Computed properties of CsRbPb2Sn2O7 (P3)

CsRbPb2Sn2O7 was modelled from Cs2Pb2Sn2O7 (P-3; itself made from K2Pb2Ge2O7 by substitution) by replacing 50% of the Cs by Rb in an ordered pattern.

Structure relaxed by PBEsol in the program VASP. Also run on that structure: the hybrid PBE0@PBE (GPAW). Relaxed separately: the machine-learned potential MACE-MPA-0.

Computing times, on virtual CPUs of a shared server
Method | k-points | One run
PBEsol (VASP) | 5×5×3 | not given
mBJ (VASP) | 5×5×3 | not given
PBE0@PBE (GPAW) | 3×3×2 | 2.9 min on 6 CPUs
MACE-MPA-0 | n/a | under 1 s on 1 CPU
One run is the wall time to compute the 13-atom cell from scratch, at fixed geometry with those k-points, plus any analysis of its bands, orbitals and charges, which differs between methods.

Spin-orbit coupling is left out of the properties listed below, though the crystal holds Pb. In PBEsol, the conduction edge lies off the points of symmetry and was only roughly located, which at times puts the electron mass 10% or more off. In PBEsol, the valence edge lies off the points of symmetry and was only roughly located, which at times puts the hole mass 10% or more off.

data_CsRbPb2Sn2O7
_symmetry_space_group_name_H-M 'P3'
_symmetry_Int_Tables_number 143
_cell_length_a 6.172
_cell_length_b 6.172
_cell_length_c 8.694
_cell_angle_alpha 90
_cell_angle_beta 90
_cell_angle_gamma 120
loop_
_atom_site_label
_atom_site_fract_x
_atom_site_fract_y
_atom_site_fract_z
O1 0.346 0.176 0.2023
O2 0.1112 0.3428 0.7931
O3 0 0 0.4998
Sn1 0 0 0.2743
Sn2 0 0 0.7259
Rb1 0.6667 0.3333 0.9246
Cs1 0.3333 0.6667 0.0873
Pb1 0.3333 0.6667 0.6408
Pb2 0.6667 0.3333 0.3611

Property | Method and value
Band gap (eV) | PBEsol gives 2.78, PBE0@PBE gives 4.67
Formation energy (eV/atom) | PBEsol gives −1.475, MACE-MPA-0 gives −1.574
Volume per atom (Å³) | PBEsol gives 22.06, MACE-MPA-0 gives 23.58
Harmonic-mean electron mass (m_e) | PBEsol gives 0.922
Harmonic-mean hole mass (m_e) | PBEsol gives 3.69

In PBEsol the gap is indirect; the valence edge is mainly O p.

At 0 K, MACE-MPA-0 finds it unstable, with imaginary vibration at the zone centre (down to 52i cm⁻¹).